Relaxed structures: HfZrN2

Biaxial strain was applied to HfZrN2 in the (001) plane. Positive strain is tensile. The atoms and the rest of the lattice relaxed, so that the only stress is the imposed one.

HfZrN2 (P4/nmm), -2% biaxial strain in the (001) plane, relaxed in PBE (VASP):
{"group": "P4/nmm", "origin": 2, "cell": {"a": 3.162, "c": 9.216}, "sites": [["Hf", "2c", 0.25, 0.25, 0.1262], ["N", "2c", 0.25, 0.25, 0.3714], ["N", "2c", 0.25, 0.25, 0.8782], ["Zr", "2c", 0.25, 0.25, 0.6236]]}

HfZrN2 (P4/nmm), -1% biaxial strain in the (001) plane, relaxed in PBE (VASP):
{"group": "P4/nmm", "origin": 2, "cell": {"a": 3.195, "c": 9.181}, "sites": [["Hf", "2c", 0.25, 0.25, 0.1261], ["N", "2c", 0.25, 0.25, 0.3715], ["N", "2c", 0.25, 0.25, 0.8781], ["Zr", "2c", 0.25, 0.25, 0.6237]]}

HfZrN2 (P4/nmm), +1% biaxial strain in the (001) plane, relaxed in PBE (VASP):
{"group": "P4/nmm", "origin": 2, "cell": {"a": 3.259, "c": 9.102}, "sites": [["Hf", "2c", 0.25, 0.25, 0.1262], ["N", "2c", 0.25, 0.25, 0.3714], ["N", "2c", 0.25, 0.25, 0.8783], ["Zr", "2c", 0.25, 0.25, 0.6235]]}

HfZrN2 (P4/nmm), +2% biaxial strain in the (001) plane, relaxed in PBE (VASP):
{"group": "P4/nmm", "origin": 2, "cell": {"a": 3.291, "c": 9.061}, "sites": [["Hf", "2c", 0.25, 0.25, 0.1264], ["N", "2c", 0.25, 0.25, 0.3713], ["N", "2c", 0.25, 0.25, 0.8784], ["Zr", "2c", 0.25, 0.25, 0.6234]]}

HfZrN2 (P4/nmm), +2% biaxial strain in the (001) plane, other dimensions held, relaxed in PBE (VASP):
{"group": "P4/nmm", "origin": 2, "cell": {"a": 3.291, "c": 9.142}, "sites": [["Hf", "2c", 0.25, 0.25, 0.1264], ["N", "2c", 0.25, 0.25, 0.3713], ["N", "2c", 0.25, 0.25, 0.8785], ["Zr", "2c", 0.25, 0.25, 0.6234]]}
